Relaxed structures: NbWSe4

In NbWSe4, every Nb atom was replaced by V or Ta. Each began in the structure of NbWSe4, and the atoms and the lattice relaxed within its symmetry.

VWSe4 (Cmmm), spin-polarized, unstable to distortion according to a learned potential, relaxed in PBEsol (GPAW):
{"group": "Cmmm", "cell": {"a": 8.511, "b": 8.648, "c": 3.311}, "sites": [["Se", "4h", 0.2073, 0, 0.5], ["Se", "4i", 0, 0.2852, 0], ["V", "2a", 0, 0, 0], ["W", "2c", 0, 0.5, 0.5]]}

VWSe4 (Cmmm), held on the lattice of NbWSe4, spin-polarized, relaxed in PBEsol (GPAW):
{"group": "Cmmm", "cell": {"a": 8.79, "b": 8.857, "c": 3.345}, "sites": [["Se", "4h", 0.2065, 0, 0.5], ["Se", "4i", 0, 0.2892, 0], ["V", "2a", 0, 0, 0], ["W", "2c", 0, 0.5, 0.5]]}
